Relaxed structures: SnSi4C5

In SnSi4C5, one Si atom in 12 (site 2 of 4) was replaced by Ga, Ge or Sb. All runs used one cell of 30 atoms, in which the atoms and the lattice relaxed.

Ga substituting for Si (site 2 of 4) in SnSi4C5 (R3m), 1 in 12, relaxed in PBE (GPAW) (doubtful):
30
Lattice="4.8017 -2.7722 0.0002 0.0005 5.5453 -0.0001 -1.6001 0.9238 13.251" pbc="T T T"
C 3.201 -0.13 0.198
C 0.113 0.065 0.198
C 1.488 2.838 0.198
Si 1.601 -0.924 0.83
Si 0 1.848 0.83
Ga 3.201 1.849 0.848
C 1.601 -0.925 2.758
C 0.001 1.848 2.758
C 3.202 1.848 2.888
Si 3.202 0.007 3.386
Si 1.607 2.769 3.386
Si -0.005 5.542 3.385
C 0.01 0.006 5.307
C 3.202 -0.012 5.307
C 1.591 2.778 5.309
Si 1.604 0.925 5.906
Si -0.003 3.699 5.906
Si 3.203 3.694 5.906
C 3.203 -1.85 7.827
C 1.603 0.923 7.827
C -0.004 3.699 7.827
Si 0.004 1.85 8.432
Si 3.198 1.851 8.435
Si 1.601 4.617 8.432
C 0.01 1.854 10.309
C 3.191 1.855 10.312
C 1.601 4.61 10.309
Sn 3.211 -1.842 11.312
Sn 1.6 0.913 11.312
Sn -0.009 3.702 11.311

Ge substituting for Si (site 2 of 4) in SnSi4C5 (R3m), 1 in 12, relaxed in PBE (GPAW):
30
Lattice="4.8112 -2.7777 0 0 5.5554 0 -1.6038 0.926 13.2003" pbc="T T T"
C 3.207 -0.073 0.205
C 0.063 0.037 0.205
C 1.541 2.814 0.205
Si 1.604 -0.926 0.829
Si 0 1.852 0.829
Ge 3.207 1.852 0.834
C 1.604 -0.926 2.75
C 0 1.852 2.75
C 3.207 1.852 2.825
Si 0.005 0.003 3.386
Si 3.207 -0.006 3.385
Si 1.599 2.781 3.386
C 0.004 0.003 5.287
C 3.207 -0.005 5.287
C 1.599 2.78 5.287
Si 3.208 -1.853 5.904
Si 1.605 0.926 5.904
Si -0.001 3.704 5.904
C 3.208 -1.853 7.804
C 1.605 0.926 7.804
C -0.002 3.705 7.804
Si 0.002 1.853 8.421
Si 3.206 1.853 8.423
Si 1.604 4.627 8.421
C 0.004 1.854 10.284
C 3.203 1.854 10.286
C 1.604 4.625 10.284
Sn 3.213 -1.848 11.204
Sn 1.604 0.919 11.204
Sn -0.006 3.707 11.204

Sb substituting for Si (site 2 of 4) in SnSi4C5 (R3m), 1 in 12, spin-polarized, relaxed in PBE (GPAW):
30
Lattice="4.8596 -2.8057 0 0.0002 5.6117 0 -1.6198 0.9352 13.2214" pbc="T T T"
C 3.24 -0.255 0.188
C 0.221 0.128 0.188
C 1.399 2.933 0.188
Sb 3.24 1.87 0.718
Si 1.62 -0.936 0.861
Si 0 1.871 0.861
C 1.62 -0.936 2.775
C 0 1.871 2.775
C 3.24 1.871 2.87
Si 0.015 0.008 3.416
Si 3.24 -0.017 3.416
Si 1.606 2.814 3.416
C 0.004 0.002 5.31
C 3.24 -0.005 5.31
C 1.616 2.808 5.311
Si 1.621 0.935 5.92
Si -0.002 3.742 5.92
Si 3.241 3.74 5.92
C 3.241 -1.871 7.82
C 1.621 0.934 7.82
C -0.002 3.742 7.82
Si 0.004 1.873 8.426
Si 3.236 1.873 8.428
Si 1.62 4.672 8.426
C 0.004 1.874 10.295
C 3.235 1.874 10.296
C 1.62 4.671 10.295
Sn 3.248 -1.865 11.194
Sn 1.62 0.925 11.194
Sn -0.009 3.746 11.194
